Crystal record: Hf3NbO8 (Amm2)

Hf3NbO8 was modelled from Hf3ZrO8 (Amm2; itself made from HfO2 by substitution) by replacing Zr by Ti, then replacing Ti by Nb.

The geometry is from PBEsol (VASP, 520 eV cutoff) under symmetry constraints. Values from the machine-learned potential MACE-MPA-0 follow a separate relaxation.

Computing times, on virtual CPUs of a shared server
Method | k-points | One run
PBEsol (VASP) | 9×6×6 | 3.2 min on 2 CPUs
r2SCAN (VASP) | 9×6×6 | 3.4 min on 6 CPUs
MACE-MPA-0 | n/a | under 1 s on 1 CPU
One run is the wall time to compute the 12-atom cell from scratch, at fixed geometry with those k-points, plus any analysis of its bands, orbitals and charges, which differs between methods.

The density of states is a broadened average over interpolated bands, and can be 20% or more from the value at the Fermi level itself.

{"space_group": "Amm2 (No. 38)", "abc_angstrom": [3.55, 7.091, 10.18], "angles": [90, 90, 90], "sites": [["O", "4d", 0, 0.2493, 0.1477], ["O", "2b", 0.5, 0, 0.5969], ["O", "2b", 0.5, 0, 0.8506], ["O", "4d", 0, 0.2476, 0.3986], ["O", "2b", 0.5, 0, 0.1025], ["O", "2b", 0.5, 0, 0.3543], ["Nb", "2a", 0, 0, 0.5019], ["Hf", "4e", 0.5, 0.2473, 0.2506], ["Hf", "2a", 0, 0, 0.9999]]}

Property | PBEsol | MACE-MPA-0
Formation energy (eV/atom) | −3.330 | −3.400
Volume per atom (Å³) | 10.68 | 11.17
Density of states within 0.4 eV of E_F (states/eV per atom) | 0.31 | n/a

It has no band gap in PBEsol, and the states at the Fermi level are mainly Nb d.

At 0 K, MACE-MPA-0 finds it unstable against strain.